Relaxed structures: MnS6F2

Sheets with different numbers of (010) layers were taken from layered MnS6F2, stacked as in the bulk. Indices refer to the conventional cell of the ordered crystal (C2/m). Each sheet stands free in vacuum, and its atoms and in-plane lattice relaxed.

MnS6F2 (C2/m), spin-polarized, not the ground state, relaxed in rVV10 (our DFT code):
{"group": "C2/m", "cell": {"a": 8.994, "b": 10.611, "c": 3.583, "beta": 90.19}, "sites": [["F", "4h", 0, 0.1173, 0.5], ["Mn", "2a", 0, 0, 0], ["S", "4i", 0.2087, 0.5, 0.1404], ["S", "8j", 0.1051, 0.3427, 0.8816]]}

MnS6F2 (C2/m), spin-polarized, not the ground state, relaxed in r2SCAN+D3(BJ) (our DFT code):
{"group": "C2/m", "cell": {"a": 8.958, "b": 10.524, "c": 3.541, "beta": 90.27}, "sites": [["F", "4h", 0, 0.1165, 0.5], ["Mn", "2a", 0, 0, 0], ["S", "4i", 0.2059, 0.5, 0.8667], ["S", "8j", 0.1039, 0.3442, 0.1209]]}

MnS6F2 (C2/m), spin-polarized, not the ground state, relaxed in LDA (CP2K):
{"group": "C2/m", "cell": {"a": 8.704, "b": 10.149, "c": 3.475, "beta": 90.12}, "sites": [["F", "4h", 0, 0.1195, 0.5], ["Mn", "2a", 0, 0, 0], ["S", "4i", 0.2121, 0.5, 0.8595], ["S", "8j", 0.1061, 0.3395, 0.1256]]}

A sheet of MnS6F2 (C2/m), 1 layer, spin-polarized, not the ground state, relaxed in HSE06+D3 (VASP):
9
Lattice="8.9433 -0.0172 0 -0.0193 3.5465 0 0 0 16.3385" pbc="T T F"
S 3.527 0.376 6.534
S 5.397 3.153 6.534
F -0.01 1.773 6.945
Mn 0 0 8.169
S 6.266 0.503 8.169
S 2.658 3.027 8.169
F -0.01 1.773 9.394
S 3.527 0.376 9.804
S 5.397 3.153 9.804

A sheet of MnS6F2 (C2/m), 1 layer, spin-polarized, not the ground state, relaxed in rVV10 (our DFT code):
9
Lattice="8.8065 0.0194 0 -0.004 3.57 0 0 0 16.3385" pbc="T T F"
S 3.432 0.396 6.483
S 5.37 3.194 6.483
F -0.002 1.785 6.929
Mn 0 0 8.169
S 6.234 0.553 8.169
S 2.569 3.037 8.169
F -0.002 1.785 9.409
S 3.432 0.396 9.856
S 5.37 3.194 9.856

A sheet of MnS6F2 (C2/m), 1 layer, spin-polarized, not the ground state, relaxed in r2SCAN+D3(BJ) (our DFT code):
9
Lattice="8.7777 -0.0349 0 -0.0259 3.5367 0 0 0 16.3385" pbc="T T F"
S 3.433 0.368 6.514
S 5.318 3.134 6.514
F -0.013 1.768 6.947
Mn 0 0 8.169
S 6.196 0.508 8.169
S 2.556 2.993 8.169
F -0.013 1.768 9.392
S 3.433 0.368 9.825
S 5.318 3.134 9.825

A sheet of MnS6F2 (C2/m), 1 layer, spin-polarized, not the ground state, relaxed in r2SCAN+rVV10 (our DFT code):
9
Lattice="8.7531 -0.0383 0 -0.0272 3.5336 0 0 0 16.3385" pbc="T T F"
S 3.42 0.365 6.513
S 5.306 3.13 6.513
F -0.014 1.767 6.947
Mn 0 0 8.169
S 6.181 0.51 8.169
S 2.545 2.985 8.169
F -0.014 1.767 9.392
S 3.42 0.365 9.826
S 5.306 3.13 9.826

A sheet of MnS6F2 (C2/m), 1 layer, spin-polarized, not the ground state, relaxed in LDA (CP2K):
9
Lattice="8.4448 0.099 0 0.0277 3.4464 0 0 0 16.3385" pbc="T T F"
S 3.271 0.44 6.514
S 5.202 3.105 6.514
F 0.014 1.723 6.959
Mn 0 0 8.169
S 6.001 0.589 8.169
S 2.472 2.956 8.169
F 0.014 1.723 9.38
S 3.271 0.44 9.824
S 5.202 3.105 9.824

A sheet of MnS6F2 (C2/m), 2 layers, spin-polarized, not the ground state, relaxed in HSE06+D3 (VASP):
18
Lattice="8.9778 0.0135 0 -0.0069 3.5449 0 0 0 21.6441" pbc="T T F"
S 3.549 0.4 6.422
S 5.422 3.158 6.422
F -0.003 1.772 6.881
Mn 0 0 8.065
S 6.288 0.495 8.065
S 2.683 3.063 8.065
F -0.003 1.772 9.348
S 3.559 0.419 9.688
S 5.412 3.14 9.688
S 8.048 0.426 11.956
S 0.923 3.133 11.956
F 4.485 1.779 12.296
Mn 4.489 0.007 13.579
S 1.799 0.488 13.579
S 7.172 3.07 13.579
F 4.485 1.779 14.763
S 8.038 0.407 15.222
S 0.933 3.152 15.222

A sheet of MnS6F2 (C2/m), 2 layers, spin-polarized, not the ground state, relaxed in rVV10 (our DFT code):
18
Lattice="8.921 0.0046 0 -0.0104 3.5743 0 0 0 21.6441" pbc="T T F"
S 3.497 0.401 6.479
S 5.413 3.178 6.479
F -0.005 1.787 6.934
Mn 0 0 8.116
S 6.316 0.517 8.164
S 2.595 3.062 8.164
F -0.005 1.787 9.426
S 3.511 0.424 9.834
S 5.4 3.155 9.834
S 7.972 0.426 11.81
S 0.939 3.153 11.81
F 4.455 1.789 12.218
Mn 4.461 0.002 13.528
S 1.855 0.515 13.481
S 7.055 3.064 13.481
F 4.455 1.789 14.71
S 7.958 0.403 15.165
S 0.953 3.176 15.165

A sheet of MnS6F2 (C2/m), 2 layers, spin-polarized, not the ground state, relaxed in r2SCAN+D3(BJ) (our DFT code):
18
Lattice="8.8862 0.0054 0 -0.01 3.5376 0 0 0 21.6441" pbc="T T F"
S 3.495 0.4 6.528
S 5.381 3.143 6.528
F -0.005 1.769 6.978
Mn 0 0 8.148
S 6.27 0.499 8.185
S 2.606 3.045 8.185
F -0.005 1.769 9.432
S 3.51 0.423 9.824
S 5.366 3.12 9.824
S 7.953 0.426 11.82
S 0.923 3.117 11.82
F 4.438 1.772 12.212
Mn 4.443 0.003 13.496
S 1.827 0.496 13.459
S 7.049 3.047 13.459
F 4.438 1.772 14.666
S 7.938 0.403 15.116
S 0.938 3.14 15.116

A sheet of MnS6F2 (C2/m), 2 layers, spin-polarized, not the ground state, relaxed in r2SCAN+rVV10 (our DFT code):
18
Lattice="8.8749 0.0035 0 -0.0107 3.5363 0 0 0 21.6441" pbc="T T F"
S 3.488 0.399 6.532
S 5.376 3.141 6.532
F -0.005 1.768 6.986
Mn 0 0 8.154
S 6.264 0.501 8.189
S 2.6 3.039 8.189
F -0.005 1.768 9.439
S 3.503 0.423 9.83
S 5.361 3.117 9.83
S 7.941 0.424 11.815
S 0.924 3.115 11.815
F 4.432 1.77 12.205
Mn 4.437 0.002 13.49
S 1.827 0.499 13.455
S 7.037 3.041 13.455
F 4.432 1.77 14.658
S 7.926 0.401 15.112
S 0.938 3.139 15.112

A sheet of MnS6F2 (C2/m), 2 layers, spin-polarized, not the ground state, relaxed in LDA (CP2K):
18
Lattice="8.6193 0.0358 0 0.0024 3.4591 0 0 0 21.6441" pbc="T T F"
S 3.37 0.427 6.658
S 5.251 3.068 6.658
F 0.001 1.73 7.076
Mn 0 0 8.219
S 6.134 0.522 8.297
S 2.488 2.973 8.297
F 0.001 1.73 9.505
S 3.386 0.45 9.934
S 5.236 3.045 9.934
S 7.695 0.468 11.71
S 0.926 3.027 11.71
F 4.311 1.747 12.139
S 1.824 0.504 13.347
S 6.798 2.991 13.347
Mn 4.31 0.018 13.425
F 4.311 1.747 14.569
S 7.68 0.445 14.986
S 0.942 3.05 14.986
